Relaxed structures: TiMoN2

In TiMoN2, one Mo atom in 8 (site 3 of 3) was replaced by V or W. All runs used one cell of 32 atoms, in which the atoms and the lattice relaxed.

V substituting for Mo (site 3 of 3) in TiMoN2 (C2/m), 1 in 8, relaxed in PBEsol:
{"group": "C2/m", "cell": {"a": 9.799, "b": 5.654, "c": 11.008, "beta": 90.0}, "sites": [["Mo", "2d", 0, 0.5, 0.5], ["Mo", "4i", 0.0001, 0.5, 0.2472], ["Mo", "8j", 0.2499, 0.2497, 0.2487], ["N", "4i", 0.1648, 0.5, 0.119], ["N", "4i", 0.1663, 0, 0.1212], ["N", "4i", 0.1667, 0, 0.6218], ["N", "4i", 0.1676, 0.5, 0.6229], ["N", "8j", 0.0823, 0.2523, 0.8798], ["N", "8j", 0.0834, 0.248, 0.3758], ["Ti", "2a", 0, 0, 0], ["Ti", "2c", 0, 0, 0.5], ["Ti", "4e", 0.25, 0.25, 0], ["Ti", "4f", 0.25, 0.25, 0.5], ["Ti", "4i", 0.0003, 0, 0.2491], ["V", "2b", 0, 0.5, 0]]}

W substituting for Mo (site 3 of 3) in TiMoN2 (C2/m), 1 in 8, relaxed in PBEsol:
{"group": "C2/m", "cell": {"a": 9.809, "b": 5.658, "c": 11.086, "beta": 90.0}, "sites": [["Mo", "2d", 0, 0.5, 0.5], ["Mo", "4i", 0.0002, 0.5, 0.251], ["Mo", "8j", 0.2498, 0.2495, 0.2502], ["N", "4i", 0.1666, 0.5, 0.1218], ["N", "4i", 0.1667, 0, 0.1215], ["N", "4i", 0.1669, 0, 0.6213], ["N", "4i", 0.1677, 0.5, 0.6224], ["N", "8j", 0.083, 0.2498, 0.8771], ["N", "8j", 0.0835, 0.2478, 0.3766], ["Ti", "2a", 0, 0, 0], ["Ti", "2c", 0, 0, 0.5], ["Ti", "4e", 0.25, 0.25, 0], ["Ti", "4f", 0.25, 0.25, 0.5], ["Ti", "4i", 0.0003, 0, 0.2503], ["W", "2b", 0, 0.5, 0]]}
